Hexagonal YSeF from first principles

The starting structure is a calculated one from the Alexandria database (agm001262084).

The geometry is from r2SCAN (VASP, 520 eV cutoff) under symmetry constraints. Single-point runs followed with the hybrid HSE06 (VASP). Values from PBEsol (GPAW) follow a separate relaxation.

Computing times, on virtual CPUs of a shared Intel Xeon server
Method | k-points | One run
r2SCAN (VASP) | 9×9×7 | not given
PBEsol (GPAW) | 9×9×7 | 30 s on 2 CPUs
LAK (VASP) | 9×9×7 | not given
HSE06 (VASP) | 5×5×4 | not given
DD-RSH-CAM (VASP) | 5×5×4 | not given
RPA@r2SCAN (VASP) | n/a | not given
One run is the wall time to compute the 3-atom cell from scratch, at fixed geometry with those k-points, plus any analysis of its bands, orbitals and charges, which differs between methods. One run of DD-RSH-CAM (VASP) leaves out the run for its permittivity. The RPA's time for a cell covers about twenty starts of its program, on the primitive cell and several k-meshes, which count as one run.

For the thermal conductivity, force constants were fitted to randomly displaced supercells, with k-meshes of their own, for the phonons' Boltzmann equation with three-phonon, four-phonon and isotope scattering. The crystal is perfect, ordered and at its 0 K volume, and conduction and scattering by electrons are left out. With r2SCAN or PBEsol, half of about 90 measured crystals came within a fifth and nine in ten within a factor of 2, not counting the softest and most anharmonic, for which no value is given. Where no program gave Born charges under r2SCAN, PBEsol's were used, which in eleven tests changed a value by up to 4%. A learned potential lacks long-range dipole forces, and is typically 10 to 25% from DFT.

The crystal is hexagonal (P-6m2). Its primitive cell in extended XYZ format, in Å:
3
Lattice="3.9747 0 0 -1.9873 3.4422 0 0 0 4.0039" pbc="T T T"
F 1.987 1.147 0
Se 0 2.295 2.002
Y 0 0 0

Property | r2SCAN | HSE06 | PBEsol
Band gap (eV) | 1.89 | 2.34 | 1.31
Formation energy (eV/atom) | −3.213 | n/a | −2.917
Volume per atom (Å³) | 18.26 | n/a | 17.67
Mean lattice thermal conductivity at 300 K (W/(m K)) | 8.27 | n/a | 8.32
Bulk modulus (GPa) | n/a | n/a | 101

In r2SCAN the gap is direct; the valence edge is mainly Se p; the conduction edge is mainly Y d.

At 0 K, r2SCAN finds no imaginary vibration at the zone centre. The RPA's numerical error is about 5 meV per atom in a crystal with a clear gap and 15 in one without, or at times three times that, so it doesn't resolve smaller differences. In RPA@r2SCAN (VASP), at the r2SCAN geometry, this crystal's formation energy from the elements is −3.156 eV/atom.